Relaxed structures: Zr4CN3

Films of Zr4CN3 with (010) faces were cut to different thicknesses. Each has the bulk's composition, and bare surfaces. Indices refer to the conventional cell of the ordered crystal (C2/m). On the cubic axes of the simpler crystal in which C and N aren't told apart, (010) is of the type {110}. The in-plane lattice was held at the bulk's, and all atoms relaxed.

The (010) surface of Zr4CN3 (C2/m), 4.9 Å film, relaxed in PBEsol (VASP):
24
Lattice="5.614 0 0 -1.8643 10.5928 0 0 0 16.2427" pbc="T T F"
C 2.807 0 6.463
Zr 4.748 1.353 6.638
N 0.958 2.693 6.595
Zr 2.799 3.93 6.628
N -0.932 5.296 6.573
Zr 0.951 6.663 6.628
N 2.792 7.899 6.595
Zr -0.998 9.24 6.638
N 0 0 8.121
Zr 1.896 1.305 8.121
N 3.75 2.643 8.121
Zr -0.004 3.995 8.121
C 1.875 5.296 8.121
Zr 3.754 6.598 8.121
N 0 7.949 8.121
Zr 1.853 9.287 8.121
Zr 4.748 1.353 9.604
N 0.958 2.693 9.647
Zr 2.799 3.93 9.615
Zr 0.951 6.663 9.615
N 2.792 7.899 9.647
Zr -0.998 9.24 9.604
N -0.932 5.296 9.67
C 2.807 0 9.78

The (010) surface of Zr4CN3 (C2/m), 6.5 Å film, relaxed in PBEsol (VASP):
32
Lattice="5.614 0 0 -1.8643 10.5928 0 0 0 17.8641" pbc="T T F"
C 2.807 0 6.476
Zr 4.729 1.342 6.623
N 0.927 2.709 6.611
N -0.932 5.296 6.624
N 2.822 7.884 6.611
Zr -0.98 9.251 6.623
Zr 2.828 3.958 6.668
Zr 0.922 6.635 6.668
Zr 1.886 1.313 8.01
Zr 1.863 9.28 8.01
N 0 0 8.05
N 3.738 2.662 8.056
Zr 0.008 3.977 8.1
C 1.875 5.296 8.079
Zr 3.742 6.616 8.1
N 0.012 7.931 8.056
C 2.807 0 9.785
Zr 4.674 1.32 9.764
N 0.944 2.634 9.808
N -0.932 5.296 9.814
N 2.805 7.959 9.808
Zr -0.924 9.273 9.764
Zr 2.796 3.984 9.854
Zr 0.954 6.609 9.854
N 0 0 11.24
Zr 1.854 1.339 11.196
Zr -0.048 3.954 11.241
Zr 3.797 6.638 11.241
Zr 1.895 9.254 11.196
N 3.755 2.588 11.253
N -0.005 8.005 11.253
C 1.875 5.296 11.388

The (010) surface of Zr4CN3 (C2/m), 8.1 Å film, relaxed in PBEsol (VASP):
40
Lattice="5.614 0 0 -1.8643 10.5928 0 0 0 19.4855" pbc="T T F"
C 2.807 0 6.493
N 0.946 2.697 6.624
N -0.932 5.296 6.628
N 2.804 7.896 6.624
Zr 4.713 1.336 6.659
Zr 2.806 3.937 6.653
Zr 0.944 6.655 6.653
Zr -0.963 9.257 6.659
Zr 1.883 1.305 8.049
Zr 1.867 9.288 8.049
N 0 0 8.082
N 3.745 2.646 8.074
Zr 0.007 3.981 8.058
C 1.875 5.296 8.066
Zr 3.742 6.612 8.058
N 0.005 7.947 8.074
C 2.807 0 9.743
Zr 4.677 1.315 9.743
N 0.939 2.661 9.743
Zr 2.809 3.97 9.743
N -0.932 5.296 9.743
Zr 0.941 6.623 9.743
N 2.81 7.932 9.743
Zr -0.928 9.278 9.743
N 0 0 11.403
Zr 1.883 1.305 11.437
N 3.745 2.646 11.412
Zr 0.007 3.981 11.428
C 1.875 5.296 11.419
Zr 3.742 6.612 11.428
N 0.005 7.947 11.412
Zr 1.867 9.288 11.437
Zr 4.713 1.336 12.827
Zr 2.806 3.937 12.832
Zr 0.944 6.655 12.832
Zr -0.963 9.257 12.827
N 0.946 2.697 12.861
N -0.932 5.296 12.857
N 2.804 7.896 12.861
C 2.807 0 12.992
